Crystal record: V3ReS4Se4 (P-6m2)

V3ReS4Se4 was built from Mo3ReS4Se4 (P-6m2; itself made from MoS2 by substitution) by replacing Mo by V.

We optimised the atoms and lattice with plane-wave PBE+D3(BJ) in GPAW, keeping the symmetry.

Computing times, on virtual CPUs of a shared server
Method | k-points | One run
PBE+D3(BJ) (GPAW) | 12×12×2 | 5.9 min on 8 CPUs
One run is the wall time to compute the 12-atom cell from scratch, at fixed geometry with those k-points, plus any analysis of its bands, orbitals and charges, which differs between methods.

A machine-learned potential finds that this structure, once disturbed, distorts and gains at least 13 meV per atom. The density of states is a broadened average over interpolated bands, and can be 20% or more from the value at the Fermi level itself. The formation energy's elemental references include the S8 molecule. The spins were started parallel, and another order may lie lower.

The crystal is hexagonal (P-6m2). Its primitive cell in POSCAR format:
V3ReS4Se4
1.0
-1.6165 2.7998 0
-1.6165 -2.7998 0
0 0 23.8446
S Se V Re
4 4 3 1
Direct
0.6667 0.3333 0.1891
0.3333 0.6667 0.5628
0.6667 0.3333 0.8109
0.3333 0.6667 0.4372
0.3333 0.6667 0.0677
0.6667 0.3333 0.3172
0.3333 0.6667 0.9323
0.6667 0.3333 0.6828
0.6667 0.3333 0
0.3333 0.6667 0.2482
0.3333 0.6667 0.7518
0.6667 0.3333 0.5

Method | Formation energy (eV/atom) | Spin moment per atom (μB) | Volume per atom (Å³) | Density of states within 0.4 eV of E_F (states/eV per atom)
PBE+D3(BJ) | −0.702 | 0.23 | 17.99 | 0.54

It has no band gap in PBE+D3(BJ), and the states at the Fermi level are mainly V d and Re d.